Monoclinic BeSnPAs from first principles

The starting structure is a calculated one from the Open Quantum Materials Database.

HSE06: hybrid DFT (our DFT code), gave the structure
r2SCAN: meta-GGA DFT (our DFT code), relaxed for itself
PBEsol+SOC: plane-wave DFT (GPAW), at the HSE06 geometry
PET-OMat-S: machine-learned potential, relaxed for itself

Computing times, on virtual CPUs of a shared AMD EPYC server
Method | k-points | One run
HSE06 (our DFT code) | 5×5×5 | 1.8 min on 2 CPUs
r2SCAN (our DFT code) | 5×5×5 | 70 s on 1 CPU
PBEsol+SOC (GPAW) | 5×5×5 | not given
LAK (VASP) | 5×5×5 | not given
TASK (VASP) | 5×5×5 | not given
B3PW91 (VASP) | 3×3×3 | not given
PET-OMat-S | n/a | under 1 s on 1 CPU
One run is the wall time to compute the 8-atom cell from scratch, at fixed geometry with those k-points, plus any analysis of its bands, orbitals and charges, which differs between methods. Semilocal runs correct the energies, forces and stresses of B3PW91 (VASP) for a coarse k-mesh, and a single run's time leaves them out.

The formation energy's elemental references include orthorhombic P.

data_BeSnPAs
_symmetry_space_group_name_H-M 'Cc'
_symmetry_Int_Tables_number 9
_cell_length_a 7.774
_cell_length_b 7.774
_cell_length_c 6.738
_cell_angle_alpha 90
_cell_angle_beta 124.96
_cell_angle_gamma 90
loop_
_atom_site_label
_atom_site_fract_x
_atom_site_fract_y
_atom_site_fract_z
Be1 0.4994 0.384 0.5
P1 0.093 0.1 0.7498
As1 0.1453 0.348 0.2503
Sn1 0.4871 0.129 0

Be has 2 As at 2.28 and 2 P at 2.19 Å; Sn has 2 As at 2.60 and 2 P at 2.52 Å.

Property | Method and value
Band gap (eV) | HSE06 gives 1.39, r2SCAN gives 1.01, PBEsol+SOC gives 0.63
Formation energy (eV/atom) | HSE06 gives −0.275, r2SCAN gives −0.275, PET-OMat-S gives −0.216
Volume per atom (Å³) | HSE06 gives 20.86, r2SCAN gives 21.01, PET-OMat-S gives 21.38
Bulk modulus (GPa) | PET-OMat-S gives 66
Harmonic-mean electron mass (m_e) | r2SCAN gives 0.323
Harmonic-mean hole mass (m_e) | r2SCAN gives 0.21
Shear modulus (GPa) | PET-OMat-S gives 44

In HSE06 the gap is indirect. The hybrid B3PW91 in the program VASP disagrees on the band gap, giving 1.80 eV.

At 0 K, HSE06 finds no imaginary vibration at the zone centre.